Relaxed structures: Ba2AgB2O6

In Ba2AgB2O6, one B atom in 6 was replaced by C, Si or Ge. All runs used one cell of 33 atoms, in which the atoms and the lattice relaxed.

Ba2AgB2O6 (C2/m), relaxed in HSE06:
{"group": "C2/m", "cell": {"a": 10.743, "b": 5.151, "c": 6.416, "beta": 116.34}, "sites": [["Ag", "2a", 0, 0, 0], ["B", "4i", 0.0152, 0.5, 0.7634], ["Ba", "4i", 0.1969, 0, 0.7028], ["O", "4i", 0.1542, 0.5, 0.8401], ["O", "8j", 0.0627, 0.2731, 0.281]]}

C substituting for B in Ba2AgB2O6 (C2/m), 1 in 6, relaxed in r2SCAN:
33
Lattice="2.7709 0 -5.821 5.2374 -7.7951 0.002 -5.2374 -7.7951 -0.002" pbc="T T T"
O 0.627 -13.034 -4.895
O 0.627 -2.556 -4.895
O 0.728 -7.795 -4.834
B 1.905 -12.998 -4.438
B 1.905 -2.592 -4.438
C 1.898 -7.795 -4.329
O 2.625 -14.18 -4.199
O 2.57 -11.812 -4.161
O 2.57 -3.778 -4.161
O 2.625 -1.411 -4.199
Ba -0.129 -10.491 -4.065
O 2.514 -8.905 -4.069
Ba 5.152 -7.795 -4.09
O 2.514 -6.685 -4.069
Ba -0.129 -5.099 -4.065
Ba -2.294 -7.795 -1.789
O 0.206 -11.885 -1.746
Ba 2.861 -10.411 -1.7
O 0.188 -8.978 -1.72
O 0.188 -6.612 -1.72
Ba 2.861 -5.179 -1.7
O 0.206 -3.705 -1.746
O 0.166 -14.217 -1.62
O 0.166 -1.373 -1.62
B 0.887 -13.036 -1.397
B 0.868 -7.795 -1.426
B 0.887 -2.555 -1.397
O -3.085 -10.342 -0.908
O 2.122 -7.795 -0.903
O -3.085 -5.249 -0.908
Ag -0.035 -10.41 -0.055
Ag -0.035 -5.18 -0.055
Ag -5.22 -7.795 -0.003

C substituting for B in Ba2AgB2O6 (C2/m), 1 in 6, relaxed in PBEsol:
33
Lattice="2.7501 0 -5.7568 5.2124 -7.7434 0.0089 -5.2124 -7.7434 -0.0089" pbc="T T T"
Ag -2.446 -7.743 -5.765
O 0.62 -12.943 -4.845
O 0.724 -7.743 -4.781
O 0.62 -2.544 -4.845
B 1.901 -12.907 -4.385
B 1.901 -2.58 -4.385
C 1.9 -7.743 -4.282
O 2.621 -14.087 -4.13
O 2.572 -11.715 -4.117
O 2.572 -3.772 -4.117
O 2.621 -1.4 -4.13
Ba -0.135 -10.421 -4.033
O 2.523 -8.856 -4.025
Ba 5.137 -7.743 -4.044
O 2.523 -6.631 -4.025
Ba -0.135 -5.066 -4.033
Ba -2.3 -7.743 -1.764
O 0.182 -11.789 -1.736
Ba 2.847 -10.341 -1.672
O 0.158 -8.927 -1.695
O 0.158 -6.56 -1.695
Ba 2.847 -5.146 -1.672
O 0.182 -3.698 -1.736
O 0.147 -14.125 -1.621
O 0.147 -1.362 -1.621
B 0.869 -12.944 -1.39
B 0.847 -7.743 -1.401
B 0.869 -2.543 -1.39
O 2.108 -7.743 -0.887
O -3.075 -5.206 -0.903
O 2.138 -2.538 -0.895
Ag -0.034 -10.34 -0.054
Ag -0.034 -5.147 -0.054

C substituting for B in Ba2AgB2O6 (C2/m), 1 in 6, relaxed in HSE06:
33
Lattice="2.8653 0 -5.8907 5.3227 -7.7449 -0.0423 -5.3227 -7.7449 0.0423" pbc="T T T"
Ag -2.44 -7.745 -5.825
O 0.769 -13.017 -4.961
O 0.769 -2.473 -4.961
O 0.855 -7.745 -4.872
B 2.046 -12.949 -4.529
B 2.046 -2.541 -4.529
O 2.807 -14.138 -4.36
O 2.807 -1.352 -4.36
C 1.991 -7.745 -4.297
O 2.691 -11.788 -4.196
Ba 5.184 -7.745 -4.199
O 2.691 -3.702 -4.196
Ba -0.046 -10.45 -4.112
Ba -0.046 -5.039 -4.112
O 2.585 -8.85 -4.012
O 2.585 -6.64 -4.012
O 0.208 -11.899 -1.891
O 0.208 -3.591 -1.891
O 0.194 -8.931 -1.771
Ba -2.218 -7.745 -1.759
O 0.194 -6.559 -1.771
Ba 2.87 -10.372 -1.729
Ba 2.87 -5.118 -1.729
O 0.06 -14.176 -1.48
B 0.854 -7.745 -1.463
O 0.06 -1.314 -1.48
B 0.849 -12.997 -1.408
B 0.849 -2.493 -1.408
O 2.115 -13.03 -0.935
O 2.083 -7.745 -0.881
O 2.115 -2.46 -0.935
Ag -0.041 -10.374 -0.072
Ag -0.041 -5.116 -0.072

Si substituting for B in Ba2AgB2O6 (C2/m), 1 in 6, relaxed in r2SCAN:
33
Lattice="2.7464 0 -5.777 5.268 -7.9151 0.0406 -5.268 -7.9151 -0.0406" pbc="T T T"
O 5.863 -10.483 -4.823
O 0.379 -7.915 -4.832
O 5.863 -5.348 -4.823
B 1.874 -13.231 -4.407
B 1.874 -2.6 -4.407
O 2.596 -14.415 -4.176
Si 1.813 -7.915 -4.22
O 2.596 -1.415 -4.176
O 2.54 -12.054 -4.118
Ba -0.2 -10.717 -4.052
Ba -0.2 -5.113 -4.052
O 2.54 -3.776 -4.118
O 2.623 -9.243 -4.001
Ba 5.2 -7.915 -4.036
O 2.623 -6.587 -4.001
Ba -2.313 -7.915 -1.839
O 0.196 -12.1 -1.729
Ba 2.885 -10.6 -1.661
O 0.19 -9.102 -1.733
O 0.19 -6.728 -1.733
Ba 2.885 -5.231 -1.661
O 0.196 -3.73 -1.729
O 0.192 -14.438 -1.6
O 0.192 -1.392 -1.6
B 0.897 -13.244 -1.382
B 0.865 -7.915 -1.428
B 0.897 -2.586 -1.382
O 2.126 -7.915 -0.919
O -3.104 -5.314 -0.937
O 2.164 -2.601 -0.896
Ag -0.019 -10.617 -0.071
Ag -0.019 -5.213 -0.071
Ag -5.207 -7.915 -0.041

Si substituting for B in Ba2AgB2O6 (C2/m), 1 in 6, relaxed in PBEsol:
33
Lattice="2.7284 0 -5.7012 5.2485 -7.8621 0.0473 -5.2485 -7.8621 -0.0473" pbc="T T T"
O 0.588 -13.168 -4.801
O 0.373 -7.862 -4.755
O 0.588 -2.556 -4.801
B 1.871 -13.138 -4.343
B 1.871 -2.586 -4.343
O 2.593 -14.321 -4.099
O 2.545 -11.956 -4.065
Si 1.815 -7.862 -4.134
O 2.545 -3.768 -4.065
O 2.593 -1.403 -4.099
Ba -0.208 -10.637 -4.012
Ba 5.186 -7.862 -3.988
Ba -0.208 -5.087 -4.012
O 2.647 -9.195 -3.945
O 2.647 -6.529 -3.945
Ba -2.318 -7.862 -1.804
O 0.171 -11.999 -1.711
O 0.161 -9.051 -1.713
O 0.161 -6.673 -1.713
O 0.171 -3.725 -1.711
O 0.168 -14.342 -1.601
Ba 2.877 -10.535 -1.631
Ba 2.877 -5.189 -1.631
O 0.168 -1.382 -1.601
B 0.877 -13.151 -1.372
B 0.848 -7.862 -1.418
B 0.877 -2.574 -1.372
O 2.148 -13.136 -0.884
O 2.121 -7.862 -0.931
O 2.148 -2.588 -0.884
Ag -0.015 -10.538 -0.068
Ag -0.015 -5.186 -0.068
Ag -5.193 -7.862 -0.048

Si substituting for B in Ba2AgB2O6 (C2/m), 1 in 6, relaxed in HSE06:
33
Lattice="2.8263 0 -5.8304 5.3473 -7.8701 0.0058 -5.3473 -7.8701 -0.0058" pbc="T T T"
Ag -2.466 -7.87 -5.825
O 0.723 -13.242 -4.909
O 0.524 -7.87 -4.91
O 0.723 -2.498 -4.909
B 2 -13.188 -4.471
B 2 -2.553 -4.471
O 2.754 -14.385 -4.314
O 2.754 -1.355 -4.314
Si 1.912 -7.87 -4.206
O 2.649 -12.041 -4.116
Ba -0.14 -10.69 -4.082
Ba 5.248 -7.87 -4.127
Ba -0.14 -5.051 -4.082
O 2.649 -3.699 -4.116
O 2.717 -9.191 -3.955
O 2.717 -6.549 -3.955
O 0.171 -12.102 -1.809
O 0.195 -9.057 -1.824
Ba -2.26 -7.87 -1.82
O 0.195 -6.683 -1.824
O 0.171 -3.639 -1.809
Ba 2.888 -10.573 -1.676
Ba 2.888 -5.167 -1.676
O 0.113 -14.408 -1.489
B 0.843 -7.87 -1.485
O 0.113 -1.332 -1.489
B 0.855 -13.202 -1.375
B 0.855 -2.538 -1.375
O 2.124 -13.201 -0.911
O 2.067 -7.87 -0.891
O 2.124 -2.539 -0.911
Ag -0.045 -10.552 -0.084
Ag -0.045 -5.188 -0.084

Ge substituting for B in Ba2AgB2O6 (C2/m), 1 in 6, relaxed in r2SCAN:
33
Lattice="2.9411 0 -5.79 5.4725 -7.8985 -0.0411 -5.4725 -7.8985 0.0411" pbc="T T T"
Ag -2.515 -7.898 -5.695
O 0.8 -13.268 -4.904
O 0.8 -2.528 -4.904
O 0.685 -7.898 -4.621
B 2.06 -13.235 -4.397
B 2.06 -2.562 -4.397
O 2.776 -14.408 -4.116
O 2.732 -12.066 -4.096
O 3.226 -9.3 -4.054
O 3.226 -6.497 -4.054
O 2.732 -3.731 -4.096
O 2.776 -1.389 -4.116
Ba -0.173 -10.632 -4.026
Ba 5.557 -7.898 -3.984
Ba -0.173 -5.165 -4.026
Ge 2.222 -7.898 -3.839
O 1.99 -7.898 -2.006
B 0.586 -7.898 -1.753
O 0.179 -12.038 -1.705
Ba 3.071 -10.725 -1.743
O -0.058 -9.094 -1.689
O -0.058 -6.702 -1.689
Ba 3.071 -5.072 -1.743
O 0.179 -3.759 -1.705
O 0.134 -14.389 -1.569
Ba -2.483 -7.898 -1.571
O 0.134 -1.408 -1.569
B 0.851 -13.206 -1.367
B 0.851 -2.591 -1.367
O 2.123 -13.208 -0.885
O 2.123 -2.588 -0.885
Ag 0.05 -10.598 -0.012
Ag 0.05 -5.198 -0.012

Ge substituting for B in Ba2AgB2O6 (C2/m), 1 in 6, relaxed in PBEsol:
33
Lattice="2.9126 0 -5.7143 5.4548 -7.8487 -0.0226 -5.4548 -7.8487 0.0226" pbc="T T T"
Ag -2.53 -7.849 -5.64
O 0.787 -13.168 -4.837
O 0.787 -2.53 -4.837
O 0.666 -7.849 -4.574
B 2.052 -13.144 -4.332
B 2.052 -2.554 -4.332
O 2.762 -14.32 -4.041
O 2.742 -11.975 -4.039
Ba -0.194 -10.556 -3.989
O 3.234 -9.249 -4.001
O 3.234 -6.449 -4.001
Ba -0.194 -5.142 -3.989
O 2.742 -3.723 -4.039
O 2.762 -1.377 -4.041
Ba 5.54 -7.849 -3.919
Ge 2.211 -7.849 -3.793
O 1.971 -7.849 -1.95
O 0.151 -11.944 -1.688
Ba 3.065 -10.657 -1.705
O -0.096 -9.045 -1.672
B 0.559 -7.849 -1.727
O -0.096 -6.653 -1.672
Ba 3.065 -5.04 -1.705
O 0.151 -3.753 -1.688
O 0.112 -14.299 -1.569
Ba -2.493 -7.849 -1.564
O 0.112 -1.398 -1.569
B 0.832 -13.116 -1.356
B 0.832 -2.581 -1.356
O 2.107 -13.118 -0.875
O 2.107 -2.58 -0.875
Ag 0.056 -10.525 -0.015
Ag 0.056 -5.172 -0.015

Ge substituting for B in Ba2AgB2O6 (C2/m), 1 in 6, relaxed in HSE06:
33
Lattice="3.0367 0 -5.8602 5.5778 -7.8454 -0.0784 -5.5778 -7.8454 0.0784" pbc="T T T"
Ag -2.537 -7.845 -5.734
O 0.898 -13.262 -4.965
O 0.898 -2.429 -4.965
O 0.871 -7.845 -4.736
B 2.158 -13.184 -4.477
B 2.158 -2.507 -4.477
O 2.946 -14.357 -4.321
O 2.946 -1.333 -4.321
O 2.779 -12.05 -4.054
Ba -0.146 -10.615 -4.052
Ba -0.146 -5.076 -4.052
O 2.779 -3.64 -4.054
O 3.377 -9.237 -4.021
Ba 5.636 -7.845 -4.008
O 3.377 -6.453 -4.021
Ge 2.351 -7.845 -3.856
O 1.973 -7.845 -2.066
O -0.086 -9.038 -1.856
B 0.556 -7.845 -1.904
O -0.086 -6.652 -1.856
Ba 3.123 -10.695 -1.774
Ba 3.123 -4.995 -1.774
O 0.172 -12.017 -1.741
O 0.172 -3.674 -1.741
Ba -2.43 -7.845 -1.524
O 0.071 -14.339 -1.447
O 0.071 -1.351 -1.447
B 0.829 -13.145 -1.332
B 0.829 -2.545 -1.332
O 2.105 -13.175 -0.881
O 2.105 -2.515 -0.881
Ag 0.069 -10.477 -0.01
Ag 0.069 -5.214 -0.01
